Computed properties of AsPN2Cl4 (Cm)

This crystal was derived from BiPN2Cl4 (Cm; itself made from PNF2 by substitution) by replacing Bi by As.

Method
VASP relaxed the cell in PBE+D3(BJ), with PBE PAW potentials (N, P, Cl, As), a 520 eV cutoff, Gaussian smearing of 0.02 eV. That geometry also served for the hybrid HSE06@PBE (GPAW).

Computing times, on virtual CPUs of a shared server
Method | k-points | One run
PBE+D3(BJ) (VASP) | 4×4×5 | not given
HSE06@PBE (GPAW) | 2×2×3 | 2 min on 2 CPUs
One run is the wall time to compute the 8-atom cell from scratch, at fixed geometry with those k-points, plus any analysis of its bands, orbitals and charges, which differs between methods.

A machine-learned potential finds that this structure, once disturbed, distorts and gains at least 9 meV per atom. The HSE06@PBE k-mesh misses a band edge, which was reached by a step of 0.09 eV along the PBE+D3(BJ) bands. The formation energy's elemental references include orthorhombic P. In PBE+D3(BJ), the conduction edge lies off the points of symmetry and was only roughly located, which at times puts the electron mass 10% or more off.

Structure
The crystal is monoclinic (Cm). Its primitive cell in JSON:
{"lattice_angstrom": [[3.3305, -5.747, 0.0068], [3.3305, 5.747, 0.0068], [0.0206, 0.0, 4.9752]], "species": ["N", "N", "P", "Cl", "Cl", "Cl", "Cl", "As"], "fractional": [[0.8934, 0.8934, 0.828], [0.0887, 0.0887, 0.3551], [0.878, 0.878, 0.5073], [0.1616, 0.4543, 0.9074], [0.8392, 0.5662, 0.406], [0.4543, 0.1616, 0.9074], [0.5662, 0.8392, 0.406], [0.1186, 0.1186, 0.0048]]}

Stability
At 0 K, the machine-learned potential PET-OMat-S+D3(BJ) finds almost no stiffness against one strain.

Properties
Property | Method and value
Band gap (eV) | PBE+D3(BJ) gives 2.90, HSE06@PBE gives 4.32
Formation energy (eV/atom) | PBE+D3(BJ) gives −0.376
Volume per atom (Å³) | PBE+D3(BJ) gives 23.81
Harmonic-mean electron mass (m_e) | PBE+D3(BJ) gives 3.106

In PBE+D3(BJ) the gap is indirect; the valence edge is mainly Cl p and N p; the conduction edge is mainly Cl p and As s. The machine-learned potential PET-OMat-S+D3(BJ) disagrees on the formation energy, giving −0.519 eV/atom.